Relaxed structures from a DFT study of Re on Si's site in Si3N4 (P63/m)

They can include metastable forms and reference structures, such as a clean host or a free molecule. Learned potentials proposed many of the starting structures, and made any amorphous part.

A periodic cell (N48ReSi35, charge -1), relaxed in DD-RSH-CAM:
84
Lattice="3.8028 -6.5866 5.8122 -7.6055 0 5.8122 -3.8028 -6.5866 -5.8122" pbc="T T T"
N -2.77 -8.773 -2.18
N -2.367 -4.57 -2.164
N -6.267 -6.428 -2.141
Si -3.985 -3.975 -2.112
N -1.059 -11.141 -0.976
Si -3.561 -9.307 -0.734
N -5.132 -8.554 -0.711
N -9.009 -6.8 -0.731
N -1.471 -6.762 -0.746
Si -6.224 -5.446 -0.717
Si -1.563 -5.038 -0.729
N -4.793 -4.459 -0.661
N -1.369 -1.968 -0.735
Re -0.516 -10.297 0.726
N -2.655 -8.888 0.725
N -7.582 -8.778 0.716
N 0.048 -8.489 0.731
Si -5.991 -8.106 0.731
Si -8.974 -7.733 0.727
Si -1.397 -7.648 0.727
N -6.193 -6.39 0.744
N -2.389 -4.592 0.739
N -3.792 -2.212 0.73
Si -2.204 -1.523 0.725
Si -3.992 -3.928 0.753
Si -2.437 -12.052 2.206
Si -5.385 -11.673 2.171
N -3.808 -11.002 2.161
Si -3.562 -9.308 2.185
N -5.132 -8.549 2.173
N -9.001 -6.797 2.187
N -1.49 -6.769 2.206
Si -6.221 -5.434 2.187
Si 1.414 -5.417 2.178
Si -9.214 -5.054 2.152
Si -1.573 -5.046 2.195
N -7.592 -4.397 2.192
N -4.801 -4.43 2.193
N 0.022 -4.387 2.184
Si -7.379 -2.689 2.183
Si 0.224 -2.671 2.178
N -1.363 -1.97 2.184
N -1.036 -11.175 2.419
N -6.184 -11.194 3.61
Si -7.777 -10.533 3.571
N -7.585 -8.793 3.636
N -2.77 -8.794 3.632
N -0.008 -8.826 3.627
Si -5.99 -8.111 3.634
Si 1.579 -8.133 3.613
Si -1.377 -7.767 3.628
Si -8.974 -7.747 3.632
N -6.183 -6.383 3.639
N 1.328 -6.427 3.586
N -2.409 -4.598 3.641
Si -3.994 -3.909 3.625
N -6.566 -2.184 3.633
N -3.786 -2.207 3.627
Si -2.198 -1.533 3.648
Si -5.163 -1.158 3.636
Si -5.412 -11.647 5.111
N -3.791 -10.989 5.083
Si -3.576 -9.285 5.086
N -5.135 -8.531 5.079
N -1.418 -6.816 5.082
Si 1.359 -5.462 5.05
Si -6.188 -5.408 5.077
Si -1.593 -5.089 5.086
N -7.574 -4.382 5.097
N -4.796 -4.391 5.061
N -0.017 -4.416 5.083
Si -7.383 -2.663 5.083
N -6.22 -11.204 6.536
N -2.768 -8.784 6.539
Si -5.93 -8.034 6.534
Si -1.371 -7.762 6.536
N 1.39 -6.398 6.533
N -6.094 -6.317 6.525
N -2.421 -4.633 6.53
Si -3.992 -3.907 6.51
N -6.577 -2.169 6.538
N -4.795 -4.4 7.937
N -5.14 -8.536 7.989
N -1.407 -6.812 7.984

A periodic cell (N48ReSi35, charge -2, net moment 1 μB), relaxed in DD-RSH-CAM:
84
Lattice="3.8028 -6.5866 5.8122 -7.6055 0 5.8122 -3.8028 -6.5866 -5.8122" pbc="T T T"
N -2.788 -8.777 -2.182
N -2.379 -4.567 -2.17
Si -4.015 -3.999 -2.161
N -6.309 -6.446 -2.134
N -1.089 -11.175 -0.939
Si -3.571 -9.32 -0.73
N -5.149 -8.564 -0.711
N -9.032 -6.788 -0.724
N -1.505 -6.764 -0.748
Si -6.238 -5.453 -0.725
Si -1.578 -5.048 -0.737
N -4.802 -4.475 -0.678
N -1.379 -1.973 -0.743
Re -0.597 -10.108 0.745
N -2.694 -8.875 0.722
N -7.596 -8.767 0.718
N 0.166 -8.321 0.712
Si -6 -8.107 0.736
Si -8.99 -7.722 0.732
Si -1.349 -7.683 0.721
N -6.2 -6.39 0.745
N -2.397 -4.593 0.735
Si -4.004 -3.942 0.736
N -3.805 -2.228 0.722
Si -2.22 -1.54 0.719
Si -9.239 -5.034 2.137
Si -2.456 -12.076 2.195
Si -5.409 -11.67 2.181
N -3.829 -11.014 2.164
Si -3.571 -9.32 2.177
N -5.147 -8.553 2.179
N -9.021 -6.789 2.189
N -1.516 -6.778 2.2
Si -6.229 -5.437 2.189
Si 1.429 -5.399 2.192
Si -1.583 -5.063 2.19
N -7.595 -4.4 2.2
N -4.809 -4.433 2.186
N 0.012 -4.395 2.178
Si -7.366 -2.696 2.186
Si 0.212 -2.678 2.179
N -1.376 -1.976 2.183
N -1.058 -11.244 2.394
N -6.204 -11.187 3.622
Si -7.807 -10.521 3.637
N -7.595 -8.779 3.647
N -2.764 -8.817 3.622
N -0.017 -8.844 3.611
Si -5.997 -8.107 3.648
Si 1.569 -8.142 3.594
Si -1.382 -7.78 3.605
Si -8.992 -7.744 3.642
N -6.181 -6.374 3.647
N 1.301 -6.439 3.576
N -2.423 -4.603 3.637
Si -4.001 -3.902 3.617
N -6.559 -2.195 3.642
N -3.796 -2.204 3.616
Si -2.21 -1.538 3.65
Si -5.171 -1.15 3.644
Si -5.441 -11.622 5.134
N -3.801 -10.994 5.081
Si -3.565 -9.295 5.077
N -5.091 -8.5 5.069
N -1.436 -6.828 5.073
Si 1.347 -5.483 5.059
Si -6.175 -5.388 5.081
Si -1.609 -5.098 5.085
N -7.583 -4.387 5.099
N -4.803 -4.351 5.055
N -0.036 -4.429 5.08
Si -7.393 -2.667 5.085
N -6.227 -11.129 6.543
N -2.759 -8.799 6.537
Si -5.843 -7.965 6.531
Si -1.373 -7.765 6.533
N 1.33 -6.433 6.53
N -5.965 -6.248 6.531
N -2.443 -4.641 6.531
Si -4.006 -3.898 6.527
N -6.588 -2.171 6.541
N -5.097 -8.508 7.996
N -1.431 -6.814 7.986
N -4.801 -4.359 7.972

A periodic cell (N48ReSi35, charge -3), relaxed in DD-RSH-CAM:
84
Lattice="3.8028 -6.5866 5.8122 -7.6055 0 5.8122 -3.8028 -6.5866 -5.8122" pbc="T T T"
N -2.802 -8.733 -2.17
N -6.257 -6.389 -2.155
N -2.388 -4.57 -2.18
Si -3.62 -9.259 -0.721
N -5.204 -8.524 -0.721
N -8.962 -6.754 -0.728
N -1.443 -6.756 -0.737
Si -6.202 -5.412 -0.736
Si -1.587 -5.039 -0.734
N -4.768 -4.451 -0.723
N -1.435 -1.996 -0.699
Re -0.507 -11.032 0.154
N -7.617 -8.75 0.719
N -2.822 -8.718 0.713
N -0.038 -8.739 0.66
Si -6.027 -8.07 0.738
Si -8.996 -7.689 0.727
Si -1.362 -7.749 0.71
N -6.2 -6.345 0.747
N -2.411 -4.604 0.737
Si -4.01 -3.946 0.722
N -3.852 -2.246 0.731
Si -2.283 -1.54 0.75
N -3.8 -10.954 2.124
Si -2.432 -12.012 2.177
Si -5.369 -11.636 2.151
Si -3.592 -9.25 2.168
N -5.169 -8.506 2.177
N -9.028 -6.755 2.184
N -1.439 -6.778 2.177
Si -6.216 -5.4 2.206
Si 1.412 -5.404 2.244
Si -1.583 -5.062 2.185
Si -9.161 -5.006 2.161
N -4.803 -4.417 2.186
N 0.002 -4.369 2.196
Si 0.199 -2.655 2.192
Si -7.422 -2.632 2.199
N -1.402 -1.971 2.194
N -1.057 -11.068 2.271
N -7.553 -4.349 2.257
N -7.585 -8.693 3.549
N -6.097 -11.11 3.575
Si -0.202 -10.516 3.583
N -0.019 -8.778 3.64
N -2.804 -8.73 3.625
Si -6.005 -8.06 3.64
Si -8.986 -7.711 3.629
Si -1.389 -7.739 3.619
N -2.465 -4.62 3.621
Si -4.03 -3.894 3.64
N -3.831 -2.185 3.624
Si -2.244 -1.498 3.643
Si -5.202 -1.116 3.648
Si -7.715 -10.44 3.735
Si 1.557 -8.063 3.656
N -6.172 -6.333 3.664
N 1.33 -6.347 3.693
N -6.611 -2.133 3.66
N -3.729 -10.938 5.038
Si -5.353 -11.58 5.094
Si -3.601 -9.231 5.087
N -5.168 -8.502 5.088
N -1.465 -6.798 5.082
Si -6.22 -5.403 5.135
Si -1.657 -5.073 5.079
N -7.601 -4.358 5.121
N -4.824 -4.372 5.107
N -0.119 -4.365 5.067
Si -7.428 -2.631 5.107
Si 1.295 -5.38 5.227
N -7.835 -12.564 5.407
N -5.965 -11.039 6.549
Si -6.091 -8.134 6.545
Si -1.383 -7.737 6.546
N -2.461 -4.616 6.535
N -2.805 -8.739 6.553
N 1.103 -6.484 6.628
N -6.169 -6.346 6.58
Si -4.027 -3.883 6.582
N -6.597 -2.144 6.553
N -5.191 -8.497 8.02
N -1.457 -6.786 7.994
N -4.793 -4.376 8.045

A periodic cell (N48ReSi35, charge -4, net moment 1 μB), relaxed in DD-RSH-CAM:
84
Lattice="3.8028 -6.5866 5.8122 -7.6055 0 5.8122 -3.8028 -6.5866 -5.8122" pbc="T T T"
N -2.781 -8.713 -2.184
N -6.233 -6.382 -2.17
N -2.397 -4.598 -1.988
N -1.107 -10.957 -0.872
N -8.914 -6.716 -0.826
Si -3.576 -9.245 -0.726
N -5.176 -8.528 -0.72
N -1.356 -6.824 -0.671
Si -6.237 -5.392 -0.737
N -4.808 -4.401 -0.679
N -1.343 -1.937 -0.729
Si -1.554 -5.109 -0.64
Re 0.456 -11.107 0.724
N -7.665 -8.676 0.706
N -2.78 -8.741 0.722
Si -6.081 -8.066 0.724
Si -1.276 -7.846 0.742
Si -9.322 -7.406 0.743
N -6.184 -6.328 0.729
Si -3.984 -3.918 0.736
N -3.76 -2.197 0.72
Si -2.177 -1.468 0.723
N 0.096 -8.791 0.759
N -10.798 -6.276 0.837
N -2.403 -4.637 0.791
N -3.824 -10.965 2.124
Si -2.407 -11.974 2.189
Si -3.583 -9.257 2.159
N -5.167 -8.513 2.159
N -1.377 -6.818 2.181
Si -6.247 -5.399 2.185
Si -1.561 -5.103 2.204
N -4.812 -4.395 2.181
N 0.012 -4.391 2.202
N -7.585 -4.33 2.238
Si 0.226 -2.669 2.181
Si -7.363 -2.639 2.188
N -1.364 -1.957 2.183
N -1.115 -10.967 2.338
N -8.857 -6.711 2.298
Si -9.261 -4.959 2.268
N -6.219 -11.174 3.446
Si -7.798 -10.497 3.634
Si -0.188 -10.525 3.631
N -7.564 -8.773 3.638
N -2.784 -8.723 3.617
Si -5.994 -8.086 3.627
Si 1.602 -8.091 3.625
Si -1.346 -7.761 3.62
N -6.152 -6.351 3.638
N 1.378 -6.379 3.611
N -2.431 -4.639 3.619
Si -4.002 -3.898 3.618
N -6.55 -2.15 3.645
N -3.775 -2.197 3.59
Si -2.201 -1.495 3.638
Si -5.135 -1.121 3.626
N 0.029 -8.787 3.669
Si -8.926 -7.725 3.651
Si -5.473 -11.545 4.995
N -3.792 -10.926 5.024
Si -3.575 -9.237 5.071
N -5.121 -8.479 5.074
N -1.399 -6.796 5.069
Si -6.184 -5.412 5.093
Si 1.398 -5.383 5.062
Si -1.598 -5.064 5.065
N -7.58 -4.395 5.122
N -4.811 -4.364 5.059
N -0.029 -4.373 5.066
Si -7.373 -2.677 5.094
N -2.753 -8.751 6.53
Si -6.007 -8.106 6.539
Si -1.34 -7.749 6.517
N 1.355 -6.352 6.529
N -6.126 -6.345 6.536
N -2.459 -4.596 6.466
Si -4.036 -3.783 6.519
N -6.556 -2.258 6.542
N -1.391 -6.797 7.944
Si -1.594 -5.062 7.89
N -4.815 -4.358 7.947
N -5.113 -8.481 8.003
Si -6.179 -5.404 7.987

A periodic cell (N48ReSi35, charge -2, net moment 3 μB), relaxed in DD-RSH-CAM:
84
Lattice="3.8028 -6.5866 5.8122 -7.6055 0 5.8122 -3.8028 -6.5866 -5.8122" pbc="T T T"
N -2.78 -8.747 -2.185
N -6.292 -6.431 -2.159
N -2.385 -4.571 -2.154
Si -3.992 -3.928 -2.066
N -1.132 -11.037 -1.119
Si -3.556 -9.31 -0.735
N -5.126 -8.542 -0.711
N -9.027 -6.797 -0.739
N -1.473 -6.761 -0.742
Si -6.235 -5.444 -0.744
Si -1.569 -5.04 -0.724
N -1.377 -1.991 -0.733
N -4.8 -4.468 -0.627
Re -0.644 -10.462 0.725
N -2.629 -8.905 0.726
N -7.58 -8.764 0.694
N 0.069 -8.512 0.723
Si -5.989 -8.092 0.727
Si -8.979 -7.726 0.722
Si -1.339 -7.667 0.728
N -6.212 -6.38 0.74
N -2.389 -4.591 0.748
N -3.815 -2.25 0.747
Si -2.229 -1.575 0.726
Si -4.006 -3.955 0.774
Si -2.412 -12.029 2.13
Si -5.39 -11.673 2.167
N -3.823 -11.002 2.16
Si -3.56 -9.314 2.183
N -5.123 -8.528 2.17
N -9.017 -6.785 2.179
N -1.488 -6.773 2.204
Si -6.244 -5.428 2.186
Si 1.439 -5.407 2.207
Si -1.561 -5.051 2.198
Si -9.242 -5.044 2.152
N -7.616 -4.389 2.187
N -4.812 -4.446 2.207
N 0.03 -4.386 2.188
Si -7.398 -2.679 2.184
Si 0.224 -2.672 2.18
N -1.371 -1.994 2.186
N -1.098 -11.123 2.549
Si -7.775 -10.465 3.52
N -6.201 -11.183 3.599
N -2.777 -8.785 3.635
N -7.575 -8.745 3.587
Si -5.985 -8.085 3.635
Si 1.576 -8.104 3.619
Si -1.381 -7.758 3.634
Si -8.979 -7.729 3.628
N -6.189 -6.365 3.645
N 1.347 -6.411 3.612
N -2.411 -4.606 3.639
Si -3.993 -3.913 3.621
N -6.57 -2.188 3.634
N -3.789 -2.212 3.622
Si -2.202 -1.521 3.644
Si -5.165 -1.16 3.632
N -0.006 -8.795 3.675
N -4.798 -4.381 5.049
Si -5.433 -11.641 5.103
N -3.811 -10.982 5.085
Si -3.588 -9.277 5.087
N -5.138 -8.516 5.079
N -1.44 -6.816 5.091
Si -6.186 -5.402 5.093
Si 1.404 -5.421 5.134
Si -1.586 -5.089 5.085
N -7.578 -4.384 5.103
N -0.024 -4.412 5.084
Si -7.391 -2.666 5.083
N -6.262 -11.234 6.531
N -2.778 -8.786 6.543
Si -5.968 -8.029 6.538
Si -1.373 -7.77 6.539
N 1.317 -6.483 6.533
N -6.069 -6.299 6.539
N -2.422 -4.626 6.522
Si -3.987 -3.895 6.484
N -6.582 -2.164 6.536
N -4.79 -4.363 7.895
N -5.149 -8.528 7.993
N -1.431 -6.815 7.983

A periodic cell (N48ReSi35, charge -5, net moment 2 μB), relaxed in DD-RSH-CAM:
84
Lattice="3.8028 -6.5866 5.8122 -7.6055 0 5.8122 -3.8028 -6.5866 -5.8122" pbc="T T T"
N -3.57 -6.252 -5.067
N -2.762 -8.731 -2.204
N -6.235 -6.385 -2.166
N -2.391 -4.592 -1.974
N -1.143 -10.909 -0.882
N -8.999 -6.702 -0.777
Si -3.537 -9.263 -0.739
N -5.102 -8.501 -0.737
N -1.36 -6.826 -0.702
Si -6.229 -5.396 -0.73
N -4.797 -4.403 -0.686
N -1.352 -1.955 -0.733
Si -1.549 -5.115 -0.638
Re 0.47 -10.954 0.74
N -7.47 -8.828 0.698
N -2.751 -8.757 0.719
N 0.115 -8.75 0.748
Si -6.018 -8.095 0.724
Si -1.271 -7.835 0.721
Si -9.793 -7.148 0.735
N -6.162 -6.338 0.73
Si -3.976 -3.925 0.733
N -3.74 -2.209 0.725
Si -2.159 -1.458 0.726
N -2.397 -4.651 0.796
N -3.824 -10.974 2.131
Si -2.407 -11.979 2.187
Si -3.548 -9.272 2.166
N -5.094 -8.48 2.18
N -1.371 -6.822 2.176
N -8.982 -6.699 2.238
Si -6.244 -5.402 2.176
Si -1.552 -5.108 2.208
N -4.804 -4.395 2.187
N 0.021 -4.397 2.2
N -7.589 -4.336 2.237
Si 0.225 -2.675 2.18
Si -7.349 -2.646 2.195
N -1.37 -1.972 2.19
N -1.154 -10.923 2.335
Si -9.291 -4.93 2.261
N -6.215 -11.165 3.441
Si -7.792 -10.48 3.646
Si -0.173 -10.526 3.602
N -7.554 -8.75 3.622
N -2.756 -8.737 3.628
Si -5.975 -8.082 3.617
Si 1.613 -8.092 3.623
Si -1.326 -7.776 3.615
Si -8.934 -7.717 3.593
N 1.387 -6.384 3.614
N -6.171 -6.349 3.632
N -2.42 -4.653 3.628
Si -3.991 -3.901 3.633
N -3.767 -2.198 3.615
N 0.048 -8.792 3.653
N -6.542 -2.172 3.659
Si -2.187 -1.5 3.652
Si -5.135 -1.129 3.686
Si -5.494 -11.513 5.008
N -3.79 -10.927 5.033
Si -3.557 -9.238 5.075
N -5.095 -8.458 5.072
N -1.368 -6.827 5.066
Si -6.175 -5.411 5.091
Si 1.411 -5.386 5.067
Si -1.576 -5.103 5.068
N -7.574 -4.399 5.131
N -4.792 -4.393 5.064
N -0.022 -4.385 5.061
Si -7.38 -2.681 5.1
N -2.735 -8.757 6.539
Si -5.98 -8.086 6.537
Si -1.315 -7.758 6.536
N 1.294 -6.356 6.53
N -6.119 -6.336 6.538
N -2.442 -4.74 6.472
Si -3.964 -3.842 6.526
N -6.58 -2.225 6.544
Si -1.583 -5.1 7.906
N -5.088 -8.463 8.003
N -1.372 -6.828 7.985
Si -6.158 -5.4 7.994
N -4.793 -4.377 7.952

A periodic cell (N48ReSi35, charge -5, net moment 2 μB), relaxed in HSE06:
84
Lattice="3.8028 -6.5866 5.8122 -7.6055 0 5.8122 -3.8028 -6.5866 -5.8122" pbc="T T T"
N -3.592 -6.252 -5.069
N -2.756 -8.729 -2.203
N -6.235 -6.387 -2.171
N -2.387 -4.59 -1.982
N -1.147 -10.906 -0.872
N -8.998 -6.694 -0.774
Si -3.534 -9.263 -0.739
N -5.1 -8.5 -0.736
N -1.358 -6.826 -0.7
Si -6.232 -5.398 -0.733
N -4.797 -4.405 -0.695
N -1.345 -1.96 -0.731
Si -1.548 -5.114 -0.642
Re 0.453 -10.947 0.734
N -7.484 -8.819 0.698
N -2.75 -8.755 0.719
N 0.112 -8.767 0.748
Si -6.025 -8.095 0.723
Si -1.268 -7.838 0.721
Si -9.8 -7.139 0.735
N -6.162 -6.339 0.727
Si -3.98 -3.929 0.73
N -3.739 -2.213 0.724
Si -2.157 -1.464 0.726
N -2.399 -4.651 0.794
N -3.828 -10.973 2.13
Si -2.411 -11.98 2.182
Si -3.545 -9.272 2.167
N -5.091 -8.478 2.175
N -1.369 -6.82 2.173
N -8.982 -6.692 2.236
Si -6.249 -5.406 2.175
Si -1.553 -5.106 2.208
Si -9.295 -4.919 2.241
N -4.808 -4.398 2.185
N 0.023 -4.399 2.201
N -7.588 -4.334 2.237
Si 0.234 -2.677 2.179
Si -7.341 -2.645 2.196
N -1.364 -1.977 2.19
N -1.154 -10.922 2.324
N -6.213 -11.16 3.452
Si -0.171 -10.526 3.594
N -7.553 -8.749 3.622
N -2.751 -8.735 3.626
Si -5.971 -8.085 3.616
Si 1.618 -8.096 3.625
Si -1.321 -7.772 3.614
Si -8.93 -7.712 3.592
N -6.172 -6.352 3.632
N 1.385 -6.387 3.618
N -2.424 -4.65 3.627
Si -3.998 -3.902 3.634
N -3.765 -2.199 3.616
Si -7.794 -10.479 3.653
N 0.05 -8.793 3.652
N -6.534 -2.17 3.662
Si -2.184 -1.503 3.651
Si -5.129 -1.123 3.689
Si -5.497 -11.5 5.029
N -3.789 -10.926 5.031
Si -3.55 -9.237 5.076
N -5.088 -8.454 5.07
N -1.368 -6.823 5.065
Si -6.177 -5.419 5.095
Si 1.405 -5.387 5.071
Si -1.584 -5.101 5.07
N -7.572 -4.4 5.133
N -4.796 -4.397 5.067
N -0.028 -4.384 5.062
Si -7.369 -2.683 5.101
N -2.728 -8.755 6.54
Si -5.978 -8.103 6.538
Si -1.309 -7.754 6.536
N 1.286 -6.363 6.53
N -6.117 -6.349 6.541
N -2.454 -4.742 6.476
Si -3.971 -3.836 6.529
N -6.567 -2.225 6.545
Si -1.588 -5.098 7.91
N -5.079 -8.46 8.006
N -1.371 -6.825 7.987
Si -6.159 -5.407 7.995
N -4.795 -4.378 7.958

A periodic cell (N48ReSi35, charge -5), relaxed in DD-RSH-CAM:
84
Lattice="3.8028 -6.5866 5.8122 -7.6055 0 5.8122 -3.8028 -6.5866 -5.8122" pbc="T T T"
N -3.592 -6.231 -5.045
N -2.763 -8.733 -2.204
N -6.238 -6.382 -2.165
N -2.38 -4.579 -1.992
N -1.138 -10.906 -0.897
N -9.022 -6.694 -0.78
Si -3.545 -9.259 -0.741
N -5.106 -8.495 -0.74
N -1.363 -6.829 -0.704
Si -6.227 -5.395 -0.728
Si -1.545 -5.113 -0.651
N -4.79 -4.404 -0.676
N -1.341 -1.945 -0.726
Re 0.46 -10.961 0.734
N -7.472 -8.836 0.695
N -2.765 -8.752 0.717
N 0.081 -8.793 0.746
Si -6.024 -8.095 0.721
Si -1.285 -7.839 0.72
Si -9.779 -7.136 0.736
N -6.165 -6.338 0.729
Si -3.968 -3.921 0.741
N -3.734 -2.204 0.729
Si -2.151 -1.443 0.73
N -2.392 -4.653 0.79
N -3.824 -10.967 2.137
Si -2.408 -11.97 2.189
Si -3.554 -9.266 2.167
N -5.097 -8.474 2.172
N -1.368 -6.826 2.174
N -9.003 -6.691 2.24
Si -6.238 -5.401 2.176
Si -1.548 -5.11 2.205
Si -9.279 -4.901 2.223
N -4.796 -4.397 2.189
N 0.026 -4.403 2.193
N -7.579 -4.333 2.231
Si 0.227 -2.682 2.179
Si -7.346 -2.642 2.197
N -1.364 -1.966 2.193
N -1.148 -10.924 2.354
N -6.207 -11.149 3.456
Si -7.798 -10.48 3.621
Si -0.175 -10.523 3.625
N -7.557 -8.747 3.611
N -2.751 -8.735 3.624
Si -5.975 -8.079 3.61
Si 1.62 -8.086 3.63
Si -1.321 -7.776 3.616
Si -8.937 -7.716 3.591
N 1.382 -6.381 3.619
N -6.178 -6.349 3.627
N -2.416 -4.653 3.627
Si -3.991 -3.904 3.638
N -3.768 -2.199 3.62
N 0.054 -8.79 3.658
N -6.537 -2.177 3.663
Si -2.19 -1.497 3.651
Si -5.137 -1.128 3.689
Si -5.486 -11.482 5.042
N -3.781 -10.923 5.037
Si -3.555 -9.232 5.073
N -5.085 -8.444 5.052
N -1.366 -6.826 5.065
Si -6.174 -5.436 5.103
Si 1.409 -5.375 5.065
Si -1.575 -5.104 5.07
N -7.568 -4.404 5.134
N -4.79 -4.41 5.066
N -0.025 -4.379 5.06
Si -7.374 -2.688 5.102
N -2.733 -8.751 6.539
Si -5.987 -8.188 6.535
Si -1.312 -7.754 6.538
N -6.131 -6.384 6.536
N 1.28 -6.345 6.53
N -2.438 -4.744 6.477
Si -3.96 -3.851 6.52
N -6.583 -2.209 6.546
Si -1.582 -5.096 7.917
N -4.794 -4.392 7.939
N -5.077 -8.451 8.02
N -1.374 -6.826 7.99
Si -6.16 -5.427 7.978

A periodic cell (N48ReSi35, charge -2, atomic moments summing to 0.8 μB), relaxed in r2SCAN:
84
Lattice="3.8028 -6.5866 5.8122 -7.6055 0 5.8122 -3.8028 -6.5866 -5.8122" pbc="T T T"
N -2.789 -8.782 -2.181
N -2.38 -4.562 -2.165
Si -4.016 -3.998 -2.17
N -6.312 -6.447 -2.139
N -1.073 -11.208 -0.928
Si -3.582 -9.32 -0.731
N -5.158 -8.568 -0.714
N -9.041 -6.779 -0.719
N -1.508 -6.768 -0.74
Si -6.243 -5.458 -0.727
Si -1.58 -5.052 -0.731
N -4.806 -4.482 -0.687
N -1.376 -1.974 -0.743
Re -0.603 -10.08 0.736
N -2.726 -8.869 0.721
N -7.602 -8.767 0.721
N 0.201 -8.301 0.74
Si -6.003 -8.112 0.737
Si -8.994 -7.719 0.735
Si -1.346 -7.707 0.724
N -6.206 -6.396 0.744
N -2.401 -4.586 0.735
Si -4.011 -3.946 0.73
N -3.808 -2.231 0.719
Si -2.221 -1.546 0.717
Si -9.246 -5.027 2.141
Si -2.459 -12.081 2.188
Si -5.414 -11.668 2.18
N -3.831 -11.018 2.162
Si -3.579 -9.322 2.179
N -5.153 -8.555 2.185
N -9.029 -6.782 2.191
N -1.53 -6.783 2.197
Si -6.235 -5.443 2.188
Si 1.428 -5.399 2.196
Si -1.588 -5.068 2.187
N -7.599 -4.402 2.2
N -4.816 -4.436 2.182
N 0.008 -4.399 2.176
Si -7.354 -2.701 2.192
Si 0.212 -2.681 2.179
N -1.377 -1.981 2.181
N -1.051 -11.25 2.374
N -6.201 -11.171 3.621
Si -7.808 -10.521 3.648
N -2.758 -8.828 3.62
N -0.015 -8.846 3.616
Si 1.571 -8.143 3.595
Si -1.383 -7.781 3.602
Si -8.998 -7.742 3.648
N 1.289 -6.444 3.573
N -2.426 -4.599 3.634
Si -4.006 -3.901 3.612
N -6.551 -2.198 3.648
N -3.801 -2.2 3.609
Si -2.212 -1.54 3.645
Si -5.173 -1.143 3.647
N -7.599 -8.779 3.661
Si -5.999 -8.109 3.653
N -6.185 -6.377 3.65
Si -5.448 -11.613 5.133
N -3.804 -10.994 5.085
Si -3.555 -9.297 5.078
N -5.076 -8.494 5.068
N -1.445 -6.828 5.071
Si 1.34 -5.491 5.059
Si -6.175 -5.388 5.083
Si -1.617 -5.099 5.083
N -7.584 -4.392 5.103
N -0.04 -4.432 5.079
N -4.806 -4.346 5.052
Si -7.392 -2.671 5.086
N -6.237 -11.106 6.544
N -2.752 -8.806 6.54
Si -5.804 -7.955 6.538
Si -1.373 -7.762 6.533
N 1.321 -6.438 6.529
N -5.941 -6.24 6.534
N -2.449 -4.639 6.531
Si -4.013 -3.897 6.528
N -6.589 -2.171 6.541
N -5.077 -8.501 8.006
N -1.44 -6.811 7.986
N -4.803 -4.353 7.98
